W2RuN (P-6m2)

This crystal was built from Mo2RuN (P-6m2) by replacing Mo by W.

Structure relaxed by r2SCAN in our DFT code. Relaxed separately: the hybrid HSE06 (our DFT code).

Computing times, on virtual CPUs of a shared AMD EPYC server
Method | k-points | One run
r2SCAN (our DFT code) | 15×15×5 | 32 s on 1 CPU
MS-PBEl (VASP) | 15×15×5 | not given
r2SCAN+rVV10 (our DFT code) | 15×15×5 | 17 s on 1 CPU
HSE06 (our DFT code) | 12×12×4 | 50 s on 2 CPUs
HSEsol (our DFT code) | 12×12×4 | 45 s on 2 CPUs
One run is the wall time to compute the 4-atom cell from scratch, at fixed geometry with those k-points, plus any analysis of its bands, orbitals and charges, which differs between methods.

The plasma energy is the unscreened one, from the bands' slopes on the Fermi surface, which was sampled on a fine grid of its own, and not on the k-mesh. It is not the plasmon's energy, which is shifted by transitions between bands. Among metals that have been measured, Drude fits to optical data mostly come within 10% of such values for simple and noble metals. They are up to about 40% lower for transition metals and their compounds, and lower still for strongly correlated ones. The mean over directions is a root mean square. Spin-orbit coupling can matter with W: in tests on metals with 5d elements, it lowered the plasma energy by 5% typically and 17% at most. The resistivity is only the part that phonons cause in a perfect, ordered crystal, by the Boltzmann equation with harmonic phonons and no thermal expansion. In tests, half of 74 compounds measured 1.1 to 2 times r2SCAN's value, or 1.2 to 2.1 times PBEsol's, in part from their defects. A quarter measured more, carbides often several times as much, and a few about a third less than was computed. Spin-orbit coupling is left out, and can matter with W: in tests with Ta, W, Re, Ir and Pt, leaving it out put the resistivity 4 to 36% low. The mean over directions is the inverse of the mean conductivity, and is near a polycrystal's value. HSE06 tends to make a metal's bands too wide and its moments too large, so a GGA is often nearer to measurement.

data_W2RuN
_symmetry_space_group_name_H-M 'P-6m2'
_symmetry_Int_Tables_number 187
_cell_length_a 2.813
_cell_length_b 2.813
_cell_length_c 7.306
_cell_angle_alpha 90
_cell_angle_beta 90
_cell_angle_gamma 120
loop_
_atom_site_label
_atom_site_fract_x
_atom_site_fract_y
_atom_site_fract_z
N1 0.6667 0.3333 0.5
W1 0 0 0.3021
Ru1 0.3333 0.6667 0

At 0 K, r2SCAN finds no imaginary vibration in a supercell of 200 atoms.

Formation energy (eV/atom): r2SCAN gives −0.099, HSE06 gives −0.037
Volume per atom (Å³): r2SCAN gives 12.51, HSE06 gives 12.35
Resistivity from phonons at 300 K (mean over directions), in μΩ cm: r2SCAN gives 32.5
Drude plasma energy (mean over directions), in eV: r2SCAN gives 4.87

It has no band gap in r2SCAN, and the states at the Fermi level are mainly W d and Ru d. It has none in HSE06 or HSEsol either. LDA in the program VASP disagrees on the formation energy, giving −0.291 eV/atom.